Relaxed structures: MgRhZn

In MgRhZn, one Zn atom in 9 was replaced by Al, Ga or Sn. All runs used one cell of 27 atoms, in which the atoms and the lattice relaxed.

MgRhZn (I4mm), relaxed in SOGGA (VASP):
{"group": "I4mm", "cell": {"a": 3.108, "c": 9.089}, "sites": [["Mg", "2a", 0, 0, 0.9983], ["Rh", "2a", 0, 0, 0.6675], ["Zn", "2a", 0, 0, 0.3095]]}

MgRhZn (I4mm), relaxed in r2SCAN+rVV10+SOC (our DFT code):
{"group": "I4mm", "cell": {"a": 3.124, "c": 9.041}, "sites": [["Mg", "2a", 0, 0, 0.9986], ["Rh", "2a", 0, 0, 0.667], ["Zn", "2a", 0, 0, 0.3098]]}

MgRhZn (I4mm), relaxed in HSEsol (our DFT code):
{"group": "I4mm", "cell": {"a": 3.105, "c": 9.13}, "sites": [["Mg", "2a", 0, 0, 0.0013], ["Rh", "2a", 0, 0, 0.6668], ["Zn", "2a", 0, 0, 0.3071]]}

MgRhZn (I4mm), relaxed in HSE06 (our DFT code):
{"group": "I4mm", "cell": {"a": 3.132, "c": 9.242}, "sites": [["Mg", "2a", 0, 0, 0.0023], ["Rh", "2a", 0, 0, 0.6664], ["Zn", "2a", 0, 0, 0.3066]]}

Al substituting for Zn in MgRhZn (I4mm), 1 in 9, relaxed in r2SCAN (our DFT code):
{"group": "I4mm", "cell": {"a": 9.348, "c": 9.244}, "sites": [["Al", "2a", 0, 0, 0.68], ["Mg", "2a", 0, 0, 0.9849], ["Mg", "8c", 0.1777, 0.1777, 0.5067], ["Mg", "8d", 0, 0.325, 0.9952], ["Rh", "2a", 0, 0, 0.3776], ["Rh", "8c", 0.1658, 0.1658, 0.8144], ["Rh", "8d", 0, 0.3339, 0.3399], ["Zn", "8c", 0.154, 0.154, 0.2031], ["Zn", "8d", 0, 0.3442, 0.685]]}

Al substituting for Zn in MgRhZn (I4mm), 1 in 9, relaxed in PBEsol (our DFT code):
{"group": "I4mm", "cell": {"a": 9.306, "c": 9.242}, "sites": [["Al", "2a", 0, 0, 0.6782], ["Mg", "2a", 0, 0, 0.9837], ["Mg", "8c", 0.1789, 0.1789, 0.5074], ["Mg", "8d", 0, 0.324, 0.9955], ["Rh", "2a", 0, 0, 0.3802], ["Rh", "8c", 0.1661, 0.1661, 0.8129], ["Rh", "8d", 0, 0.3341, 0.3403], ["Zn", "8c", 0.1529, 0.1529, 0.204], ["Zn", "8d", 0, 0.3449, 0.6843]]}

Al substituting for Zn in MgRhZn (I4mm), 1 in 9, relaxed in SOGGA (VASP):
{"group": "I4mm", "cell": {"a": 9.282, "c": 9.216}, "sites": [["Al", "2a", 0, 0, 0.6789], ["Mg", "2a", 0, 0, 0.9857], ["Mg", "8c", 0.1782, 0.1782, 0.5072], ["Mg", "8d", 0, 0.3244, 0.9964], ["Rh", "2a", 0, 0, 0.3769], ["Rh", "8c", 0.166, 0.166, 0.8143], ["Rh", "8d", 0, 0.3343, 0.3398], ["Zn", "8c", 0.1539, 0.1539, 0.2028], ["Zn", "8d", 0, 0.3441, 0.684]]}

Al substituting for Zn in MgRhZn (I4mm), 1 in 9, relaxed in HSEsol (our DFT code):
{"group": "I4mm", "cell": {"a": 9.279, "c": 9.228}, "sites": [["Al", "2a", 0, 0, 0.682], ["Mg", "2a", 0, 0, 0.9842], ["Mg", "8c", 0.177, 0.177, 0.5052], ["Mg", "8d", 0, 0.3253, 0.9927], ["Rh", "2a", 0, 0, 0.3755], ["Rh", "8c", 0.1652, 0.1652, 0.8153], ["Rh", "8d", 0, 0.3339, 0.3405], ["Zn", "8c", 0.155, 0.155, 0.2044], ["Zn", "8d", 0, 0.3442, 0.6864]]}

Al substituting for Zn in MgRhZn (I4mm), 1 in 9, relaxed in HSE06 (our DFT code):
{"group": "I4mm", "cell": {"a": 9.365, "c": 9.318}, "sites": [["Al", "2a", 0, 0, 0.6821], ["Mg", "2a", 0, 0, 0.983], ["Mg", "8c", 0.177, 0.177, 0.505], ["Mg", "8d", 0, 0.325, 0.9915], ["Rh", "2a", 0, 0, 0.3772], ["Rh", "8c", 0.1649, 0.1649, 0.815], ["Rh", "8d", 0, 0.3338, 0.3414], ["Zn", "8c", 0.155, 0.155, 0.205], ["Zn", "8d", 0, 0.3446, 0.6864]]}

Ga substituting for Zn in MgRhZn (I4mm), 1 in 9, relaxed in r2SCAN (our DFT code):
{"group": "I4mm", "cell": {"a": 9.351, "c": 9.239}, "sites": [["Ga", "2a", 0, 0, 0.677], ["Mg", "2a", 0, 0, 0.984], ["Mg", "8c", 0.1763, 0.1763, 0.5075], ["Mg", "8d", 0, 0.3252, 0.9952], ["Rh", "2a", 0, 0, 0.3728], ["Rh", "8c", 0.1664, 0.1664, 0.8155], ["Rh", "8d", 0, 0.3331, 0.3406], ["Zn", "8c", 0.1547, 0.1547, 0.2021], ["Zn", "8d", 0, 0.3455, 0.6861]]}

Ga substituting for Zn in MgRhZn (I4mm), 1 in 9, relaxed in PBEsol (our DFT code):
{"group": "I4mm", "cell": {"a": 9.306, "c": 9.238}, "sites": [["Ga", "2a", 0, 0, 0.6755], ["Mg", "2a", 0, 0, 0.9828], ["Mg", "8c", 0.1774, 0.1774, 0.5083], ["Mg", "8d", 0, 0.3243, 0.9955], ["Rh", "2a", 0, 0, 0.3759], ["Rh", "8c", 0.1667, 0.1667, 0.814], ["Rh", "8d", 0, 0.3333, 0.3409], ["Zn", "8c", 0.1535, 0.1535, 0.203], ["Zn", "8d", 0, 0.3461, 0.6854]]}

Ga substituting for Zn in MgRhZn (I4mm), 1 in 9, relaxed in SOGGA (VASP):
{"group": "I4mm", "cell": {"a": 9.282, "c": 9.211}, "sites": [["Ga", "2a", 0, 0, 0.6762], ["Mg", "2a", 0, 0, 0.9848], ["Mg", "8c", 0.1768, 0.1768, 0.5082], ["Mg", "8d", 0, 0.3247, 0.9964], ["Rh", "2a", 0, 0, 0.373], ["Rh", "8c", 0.1665, 0.1665, 0.8151], ["Rh", "8d", 0, 0.3335, 0.3405], ["Zn", "8c", 0.1544, 0.1544, 0.2019], ["Zn", "8d", 0, 0.3454, 0.685]]}

Ga substituting for Zn in MgRhZn (I4mm), 1 in 9, relaxed in HSEsol (our DFT code):
{"group": "I4mm", "cell": {"a": 9.28, "c": 9.225}, "sites": [["Ga", "2a", 0, 0, 0.6798], ["Mg", "2a", 0, 0, 0.9842], ["Mg", "8c", 0.1753, 0.1753, 0.5055], ["Mg", "8d", 0, 0.3259, 0.9931], ["Rh", "2a", 0, 0, 0.3695], ["Rh", "8c", 0.1658, 0.1658, 0.8173], ["Rh", "8d", 0, 0.3332, 0.3406], ["Zn", "8c", 0.1562, 0.1562, 0.203], ["Zn", "8d", 0, 0.3446, 0.6877]]}

Ga substituting for Zn in MgRhZn (I4mm), 1 in 9, relaxed in HSE06 (our DFT code):
{"group": "I4mm", "cell": {"a": 9.366, "c": 9.319}, "sites": [["Ga", "2a", 0, 0, 0.6798], ["Mg", "2a", 0, 0, 0.983], ["Mg", "8c", 0.1753, 0.1753, 0.5052], ["Mg", "8d", 0, 0.3257, 0.992], ["Rh", "2a", 0, 0, 0.3709], ["Rh", "8c", 0.1657, 0.1657, 0.8172], ["Rh", "8d", 0, 0.3332, 0.3414], ["Zn", "8c", 0.1561, 0.1561, 0.2035], ["Zn", "8d", 0, 0.345, 0.6878]]}

Sn substituting for Zn in MgRhZn (I4mm), 1 in 9, relaxed in r2SCAN (our DFT code):
{"group": "I4mm", "cell": {"a": 9.383, "c": 9.367}, "sites": [["Mg", "2a", 0, 0, 0.9874], ["Mg", "8c", 0.1802, 0.1802, 0.5032], ["Mg", "8d", 0, 0.3272, 0.9957], ["Rh", "2a", 0, 0, 0.3721], ["Rh", "8c", 0.1683, 0.1683, 0.8191], ["Rh", "8d", 0, 0.3328, 0.3393], ["Sn", "2a", 0, 0, 0.6699], ["Zn", "8c", 0.1547, 0.1547, 0.202], ["Zn", "8d", 0, 0.3453, 0.6889]]}

Sn substituting for Zn in MgRhZn (I4mm), 1 in 9, relaxed in PBEsol (our DFT code):
{"group": "I4mm", "cell": {"a": 9.339, "c": 9.364}, "sites": [["Mg", "2a", 0, 0, 0.9855], ["Mg", "8c", 0.181, 0.181, 0.5045], ["Mg", "8d", 0, 0.3264, 0.9957], ["Rh", "2a", 0, 0, 0.3749], ["Rh", "8c", 0.1689, 0.1689, 0.8172], ["Rh", "8d", 0, 0.3328, 0.3397], ["Sn", "2a", 0, 0, 0.6694], ["Zn", "8c", 0.1532, 0.1532, 0.2027], ["Zn", "8d", 0, 0.3461, 0.6882]]}

Sn substituting for Zn in MgRhZn (I4mm), 1 in 9, relaxed in SOGGA (VASP):
{"group": "I4mm", "cell": {"a": 9.317, "c": 9.327}, "sites": [["Mg", "2a", 0, 0, 0.987], ["Mg", "8c", 0.1807, 0.1807, 0.5046], ["Mg", "8d", 0, 0.3265, 0.9966], ["Rh", "2a", 0, 0, 0.3734], ["Rh", "8c", 0.1687, 0.1687, 0.818], ["Rh", "8d", 0, 0.333, 0.3395], ["Sn", "2a", 0, 0, 0.6694], ["Zn", "8c", 0.1538, 0.1538, 0.2018], ["Zn", "8d", 0, 0.3455, 0.6876]]}

Sn substituting for Zn in MgRhZn (I4mm), 1 in 9, relaxed in r2SCAN+rVV10+SOC (our DFT code):
{"group": "I4mm", "cell": {"a": 9.354, "c": 9.311}, "sites": [["Mg", "2a", 0, 0, 0.9886], ["Mg", "8c", 0.1801, 0.1801, 0.5035], ["Mg", "8d", 0, 0.3272, 0.9964], ["Rh", "2a", 0, 0, 0.3712], ["Rh", "8c", 0.1683, 0.1683, 0.8197], ["Rh", "8d", 0, 0.3329, 0.3395], ["Sn", "2a", 0, 0, 0.6697], ["Zn", "8c", 0.1549, 0.1549, 0.201], ["Zn", "8d", 0, 0.345, 0.688]]}

Sn substituting for Zn in MgRhZn (I4mm), 1 in 9, relaxed in HSEsol (our DFT code):
{"group": "I4mm", "cell": {"a": 9.305, "c": 9.357}, "sites": [["Mg", "2a", 0, 0, 0.9868], ["Mg", "8c", 0.1794, 0.1794, 0.5008], ["Mg", "8d", 0, 0.3278, 0.9936], ["Rh", "2a", 0, 0, 0.3707], ["Rh", "8c", 0.1672, 0.1672, 0.8209], ["Rh", "8d", 0, 0.3331, 0.3394], ["Sn", "2a", 0, 0, 0.6701], ["Zn", "8c", 0.156, 0.156, 0.2032], ["Zn", "8d", 0, 0.3441, 0.6906]]}

Sn substituting for Zn in MgRhZn (I4mm), 1 in 9, relaxed in HSE06 (our DFT code):
{"group": "I4mm", "cell": {"a": 9.39, "c": 9.453}, "sites": [["Mg", "2a", 0, 0, 0.9861], ["Mg", "8c", 0.1793, 0.1793, 0.5002], ["Mg", "8d", 0, 0.3277, 0.9926], ["Rh", "2a", 0, 0, 0.3714], ["Rh", "8c", 0.1668, 0.1668, 0.8214], ["Rh", "8d", 0, 0.3331, 0.34], ["Sn", "2a", 0, 0, 0.6703], ["Zn", "8c", 0.1563, 0.1563, 0.2035], ["Zn", "8d", 0, 0.3442, 0.6908]]}
